Relaxed structures: Ru3Pt

The amount of Mn in Ru3Pt was varied, by putting it in place of one Ru atom in cells of 24, 16 and 8 atoms. In each cell the atoms and the lattice relaxed.

Ru3Pt (P63/mmc), relaxed in PBEsol (our DFT code):
{"group": "P6_3/mmc", "cell": {"a": 5.422, "c": 4.308}, "sites": [["Pt", "2c", "1/3", "2/3", 0.25], ["Ru", "6h", 0.1657, 0.3314, 0.75]]}

Ru3Pt (P63/mmc), relaxed in GAM (VASP):
{"group": "P6_3/mmc", "cell": {"a": 5.468, "c": 4.364}, "sites": [["Pt", "2c", "1/3", "2/3", 0.25], ["Ru", "6h", 0.1658, 0.3317, 0.75]]}

Mn substituting for Ru in Ru3Pt (P63/mmc), 5.56% Mn, spin-polarized, relaxed in PBEsol (our DFT code):
24
Lattice="-2.7092 4.6829 -4.3036 -5.4176 0 4.3031 2.7092 4.6829 4.3036" pbc="T T T"
Ru -4.056 3.909 -1.078
Ru -1.362 3.909 -1.074
Ru -2.709 6.235 -1.076
Ru -1.343 0.778 1.075
Pt -5.418 3.119 1.076
Ru -2.719 3.132 1.086
Pt 0.004 3.117 1.074
Ru -6.779 5.464 1.077
Ru -4.057 5.464 1.074
Ru -1.365 5.46 1.077
Pt -2.713 7.8 1.077
Ru 0.01 7.815 1.065
Ru -5.417 1.551 3.231
Pt -2.713 1.567 3.232
Ru -4.046 3.909 3.237
Ru -1.372 3.903 3.236
Ru 1.372 3.903 3.219
Pt -5.414 6.25 3.223
Ru -2.709 6.234 3.223
Pt 0 6.24 3.228
Ru -4.08 8.591 3.218
Mn -2.709 3.157 5.379
Ru -4.042 5.442 5.382
Ru -1.375 5.442 5.376

Mn substituting for Ru in Ru3Pt (P63/mmc), 8.33% Mn, spin-polarized, relaxed in PBEsol (our DFT code):
16
Lattice="5.4169 0 0 -2.7085 4.6761 0 0 0 8.6071" pbc="T T T"
Ru 1.329 0.76 1.076
Ru 4.088 0.76 1.076
Pt 0 3.105 1.076
Mn 2.708 3.166 1.076
Ru 0 1.548 3.223
Pt 2.708 1.565 3.207
Ru -1.371 3.904 3.22
Ru 1.371 3.904 3.22
Ru 1.348 0.773 5.379
Ru 4.069 0.773 5.379
Pt 0 3.11 5.379
Ru 2.708 3.121 5.379
Ru 0 1.548 7.536
Ru -1.371 3.904 7.539
Ru 1.371 3.904 7.539
Pt 2.708 1.565 7.552

Mn substituting for Ru in Ru3Pt (P63/mmc), 16.7% Mn, spin-polarized, relaxed in PBEsol (our DFT code):
8
Lattice="0 0 4.2911 5.4085 0 0 -2.7043 4.6592 0" pbc="T T T"
Ru 1.327 0.756 1.073
Ru 4.081 0.756 1.073
Pt 0 3.087 1.073
Mn 2.704 3.142 1.073
Ru 0 1.543 3.218
Pt 2.704 1.566 3.218
Ru -1.372 3.893 3.218
Ru 1.372 3.893 3.218

Mn substituting for Ru in Ru3Pt (P63/mmc), 16.7% Mn, spin-polarized, relaxed in GAM (VASP):
8
Lattice="0 0 4.3898 5.4676 0 0 -2.7338 4.7364 0" pbc="T T T"
Ru 1.345 0.765 1.097
Ru 4.122 0.765 1.097
Pt 0 3.132 1.097
Mn 2.734 3.166 1.097
Ru 0 1.569 3.292
Pt 2.734 1.59 3.292
Ru -1.371 3.979 3.292
Ru 1.371 3.979 3.292

Mn substituting for Ru in Ru3Pt (P63/mmc), 16.7% Mn, spin-polarized, relaxed in r2SCAN (our DFT code):
8
Lattice="0 0 4.3465 5.4501 0 0 -2.725 4.7025 0" pbc="T T T"
Ru 1.333 0.756 1.087
Ru 4.118 0.756 1.087
Pt 0 3.105 1.087
Mn 2.725 3.149 1.087
Ru 0 1.554 3.26
Pt 2.725 1.582 3.26
Ru -1.367 3.954 3.26
Ru 1.367 3.954 3.26
